Relaxed structures: Fe2PtNi

Films of Fe2PtNi with (010) faces were cut to different thicknesses. Each has the bulk's composition, and bare surfaces. Indices refer to the conventional cell of the ordered crystal (C2/m). On the hexagonal axes of the simpler crystal in which Ni and Pt aren't told apart, (010) is of the type {11-20}. The in-plane lattice was held at the bulk's, and all atoms relaxed.

The (010) surface of Fe2PtNi (C2/m), 4.0 Å film, spin-polarized, relaxed in PBE:
12
Lattice="4.4741 -0.0004 0 -1.6375 8.5398 0 0 0 15.6755" pbc="T T F"
Pt 1.418 4.27 6.464
Fe 3.041 2.191 6.644
Fe -0.205 6.348 6.644
Ni 0 0 6.677
Pt 2.237 0 7.838
Fe 0.736 2.163 7.838
Ni -0.819 4.27 7.838
Fe 2.1 6.376 7.838
Ni 0 0 8.998
Fe 3.041 2.191 9.032
Fe -0.205 6.348 9.032
Pt 1.418 4.27 9.212

The (010) surface of Fe2PtNi (C2/m), 5.4 Å film, spin-polarized, relaxed in PBE:
16
Lattice="4.4741 -0.0004 0 -1.6375 8.5398 0 0 0 17.0132" pbc="T T F"
Fe 3.05 2.206 6.645
Pt 1.418 4.27 6.567
Fe -0.214 6.333 6.645
Ni 0 0 6.68
Pt 2.237 0 7.674
Fe 0.693 2.141 7.839
Ni -0.819 4.27 7.842
Fe 2.143 6.399 7.839
Ni 0 0 9.171
Fe 2.962 2.129 9.174
Fe -0.126 6.41 9.174
Pt 1.418 4.27 9.339
Ni -0.819 4.27 10.334
Pt 2.237 0 10.446
Fe 0.605 2.063 10.368
Fe 2.232 6.476 10.368

The (010) surface of Fe2PtNi (C2/m), 6.7 Å film, spin-polarized, relaxed in PBE:
20
Lattice="4.4741 -0.0004 0 -1.6375 8.5398 0 0 0 18.351" pbc="T T F"
Pt 1.418 4.27 6.527
Fe 3.043 2.188 6.636
Fe -0.206 6.351 6.636
Ni 0 0 6.713
Pt 2.237 0 7.754
Fe 0.69 2.125 7.829
Ni -0.819 4.27 7.843
Fe 2.146 6.415 7.829
Ni 0 0 9.175
Fe 2.995 2.142 9.175
Pt 1.418 4.27 9.175
Fe -0.159 6.397 9.175
Fe 0.69 2.125 10.522
Ni -0.819 4.27 10.508
Fe 2.146 6.415 10.522
Pt 2.237 0 10.597
Ni 0 0 11.638
Fe 3.043 2.188 11.715
Fe -0.206 6.351 11.715
Pt 1.418 4.27 11.824

The (010) surface of Fe2PtNi (C2/m), 8.0 Å film, spin-polarized, relaxed in PBE:
24
Lattice="4.4741 -0.0004 0 -1.6375 8.5398 0 0 0 19.6887" pbc="T T F"
Fe 3.054 2.197 6.641
Pt 1.418 4.27 6.554
Fe -0.217 6.343 6.641
Ni 0 0 6.701
Pt 2.237 0 7.731
Fe 0.701 2.129 7.839
Fe 2.136 6.411 7.839
Ni -0.819 4.27 7.87
Ni 0 0 9.187
Fe 2.993 2.154 9.153
Pt 1.418 4.27 9.235
Fe -0.157 6.386 9.153
Pt 2.237 0 10.454
Fe 0.662 2.116 10.536
Ni -0.819 4.27 10.502
Fe 2.175 6.424 10.536
Ni 0 0 11.819
Fe 2.954 2.141 11.85
Fe -0.118 6.399 11.85
Pt 1.418 4.27 11.958
Fe 0.602 2.073 13.048
Ni -0.819 4.27 12.987
Fe 2.235 6.466 13.048
Pt 2.237 0 13.135
